Trigonal BaTiP2O8 from first principles

This crystal was modelled from BaTiAs2O8 (P-3) by replacing As by P.

r2SCAN: meta-GGA DFT (VASP), gave the structure
HSE06: hybrid DFT (VASP), at the r2SCAN geometry
PBEsol: plane-wave DFT (VASP), relaxed for itself
SevenNet-l3i5: machine-learned potential, relaxed for itself

Computing times, on virtual CPUs of a shared Intel Xeon server
Method | k-points | One run
r2SCAN (VASP) | 6×6×4 | 3.4 min on 2 CPUs
PBEsol (VASP) | 6×6×4 | 2.9 min on 1 CPU
mBJ (VASP) | 6×6×4 | 39 min on 1 CPU
HSE06 (VASP) | 3×3×2 | 2.9 min on 8 CPUs
HSE12s (VASP) | 3×3×2 | 3.1 min on 8 CPUs
HSE06+BSE (VASP) | 5×5×3 | 11 min on 16 CPUs
SevenNet-l3i5 | n/a | under 1 s on 1 CPU
One run is the wall time to compute the 12-atom cell from scratch, at fixed geometry with those k-points, plus any analysis of its bands, orbitals and charges, which differs between methods. The time of a method with +BSE in its name includes its semilocal bands and screening, but not the run whose gap it borrows.

The formation energy's elemental references include orthorhombic P. Optical values are for the mean permittivity over polarisations, from direct transitions, broadened by 0.1 eV or more, and lack excitons, local fields and phonons. They have a k-mesh of their own (8×8×6), which can leave them a few per cent off. For HSE06 they come from the transitions of r2SCAN, all moved by the difference between the direct gaps, which can jump by a few tenths of an eV where that gap changes its k-point or its bands. The onset of absorption is not the band gap. In tests on known crystals, it was typically 23% too low in PBEsol and 8% too low in r2SCAN, but 9% too high with the hybrid HSE06. In tests on transparent crystals, the index at 589 nm was typically 11% too high in PBEsol and 6% too high in r2SCAN, and 3 or 4% off with the hybrid HSE06. In tests on known crystals, the index and extinction at 193 nm were typically 0.1 off, and at times 0.6. A method whose gap is too narrow can find absorption in a crystal that is really transparent at that wavelength.

data_BaTiP2O8
_symmetry_space_group_name_H-M 'P-3'
_symmetry_Int_Tables_number 147
_cell_length_a 4.971
_cell_length_b 4.971
_cell_length_c 7.549
_cell_angle_alpha 90
_cell_angle_beta 90
_cell_angle_gamma 120
loop_
_atom_site_label
_atom_site_fract_x
_atom_site_fract_y
_atom_site_fract_z
O1 0.3333 0.6667 0.0769
O2 0.0853 0.345 0.3452
Ti1 0 0 0.5
P1 0.3333 0.6667 0.2769
Ba1 0 0 0

Ti has 6 O at 1.94 Å; P has 4 O at 1.51 to 1.54 Å.

At 0 K, SevenNet-l3i5 finds no imaginary vibration in a supercell of 48 atoms.

Property | r2SCAN | HSE06 | PBEsol | SevenNet-l3i5
Band gap (eV) | 3.28 | 4.54 | 2.88 | n/a
Formation energy (eV/atom) | −3.019 | n/a | −2.838 | −2.734
Volume per atom (Å³) | 13.46 | n/a | 13.42 | 14.18
Onset of strong absorption (10 per μm), in eV | 3.55 | 4.71 | 3.18 | n/a
Reflectance at 589 nm (%) | 10.6 | 8.6 | 13.0 | n/a
Refractive index at 589 nm | 1.96 | 1.83 | 2.13 | n/a
Extinction coefficient at 193 nm | 0.54 | 0.31 | 0.41 | n/a
Bulk modulus (GPa) | n/a | n/a | n/a | 41

In r2SCAN the gap is indirect; the valence edge is mainly O p; the conduction edge is mainly Ti d. Excitons were added by the Bethe-Salpeter equation (HSE06+BSE, in VASP), on PBEsol bands moved rigidly to the gap of HSE06. In tests, such excitons' binding energies lay up to 35% above those of published calculations. The ions are held still. In a polar crystal their screening weakens the real binding, at times severalfold if it is well under 1 eV. The equation's k-mesh and limited bands can put its refractive index 5% off, or 10% near the absorption edge. HSE06's gap is often 1 to 3 eV too narrow in a wide-gap crystal, and about 1 eV in a thin film, which puts the excitons too low by as much, and an index up to 15% too high. In HSE06+BSE, the lowest direct exciton's binding energy is 1.23 eV, the lowest bright exciton's energy is 3.68 eV, the onset of strong absorption is 3.71 eV and the mean refractive index at 589 nm is 2.00. The binding energy counts from the smallest direct gap, and that exciton is dark or weak.